Relaxed structures: Ag

The outermost plane of Ag on both faces of a (111) film of Ag was replaced by Al, Sn or Au. The film has 4 atoms in its cell. They relaxed, at the in-plane lattice that an earlier step gave it.

A (111) film of Ag, about 10 Å thick, relaxed in PBE (VASP):
4
Lattice="2.9336 0 0 -1.4668 2.5406 0 0 0 20.1834" pbc="T T F"
Ag 0 1.694 6.523
Ag 1.467 0.847 8.897
Ag 0 0 11.287
Ag 0 1.694 13.66

A (111) film of Ag, about 10 Å thick, with Al for the outermost Ag, relaxed in PBE (VASP):
4
Lattice="2.9336 0 0 -1.4668 2.5406 0 0 0 20.1356" pbc="T T F"
Al 0 1.694 6.546
Ag 1.467 0.847 8.836
Ag 0 0 11.3
Al 0 1.694 13.589

A (111) film of Ag, about 10 Å thick, with Sn for the outermost Ag, relaxed in PBE (VASP):
4
Lattice="2.9336 0 0 -1.4668 2.5406 0 0 0 20.1356" pbc="T T F"
Sn 0 1.694 6.258
Ag 1.467 0.847 8.862
Ag 0 0 11.274
Sn 0 1.694 13.878

A (111) film of Ag, about 10 Å thick, with Au for the outermost Ag, relaxed in PBE (VASP):
4
Lattice="2.9336 0 0 -1.4668 2.5406 0 0 0 20.1356" pbc="T T F"
Au 0 1.694 6.493
Ag 1.467 0.847 8.892
Ag 0 0 11.243
Au 0 1.694 13.643
